Hexagonal NaCo3B from first principles

The starting structure is that of NaPt3B (P6/mmm), with Pt replaced by Co.

Method
VASP relaxed the atoms and the lattice in PBE, with PBE PAW potentials (B, Na_pv, Co), a 520 eV cutoff, Gaussian smearing of 0.1 eV and 6×6×5 k-points along the computed cell's own vectors. The spins are collinear and spin–orbit coupling is left out, so no moment has an orbital part. An atom's moment is the part within a sphere round it, so the atoms' moments needn't add up to the cell's. In a test, such moments on V to Ni lay typically 0.2 to 0.4 μB from measured ordered moments. In a test, a search of spin orders like the one below ended with antiparallel spins for three in four known antiferromagnets, and with parallel ones for seven in eight ferromagnets.

Computing times, on virtual CPUs of a shared Intel Xeon server
Method | k-points | Work | Runs | Total CPU time
PBE (VASP) | 6×6×5 | 1 cell of 10 atoms, relaxed | 5 | 40 min
A total includes any relaxation, mostly from another method's geometry, and further runs for band edges, spin states, other properties or references, whose cells and meshes can differ.

The PBE formation energy is against the pure elements, each relaxed by the same method, and has no fitted corrections. In a test on known compounds, such values lay typically 0.05 eV per atom from measured enthalpies, and over 0.18 in one case of ten.

Structure
The crystal is hexagonal, P6/mmm (No. 191), with a = 5.170 Å, c = 5.025 Å. These and the sites are of the conventional cell, and the computed one has 10 atoms.

Element | Site | Position | Spin moment in PBE (μB)
B | 2d | 1/3, 2/3, 1/2 | −0.09
Na | 1b | 0, 0, 1/2 | −0.01
Na | 1a | 0, 0, 0 | −0.02
Co | 6i | 0, 1/2, 0.2286 | 1.10

Results
Property | Method and value
Net spin moment of the 10-atom cell | PBE gives 6.23 μB
Formation energy | PBE gives 0.247 eV/atom
Volume | PBE gives 11.63 Å³ per atom

In PBE the state given has parallel spins, and no gap or one of under 0.1 eV. Its spins started with sizes of 2.5 μB on Co. The crystal was first relaxed from a start with parallel spins, and two other patterns of signs were then tried at that geometry. The first state is the one given. The nearest other had antiparallel spins that cancel, and lay within 1 meV per atom of Co of it, above or below. So small a difference leaves the true order open. The relaxation kept the symmetry of the atoms and their starting spins. Any distortions of under 0.02 Å were then averaged out.

As the formation energy is positive, the crystal is unstable against its elements in this method.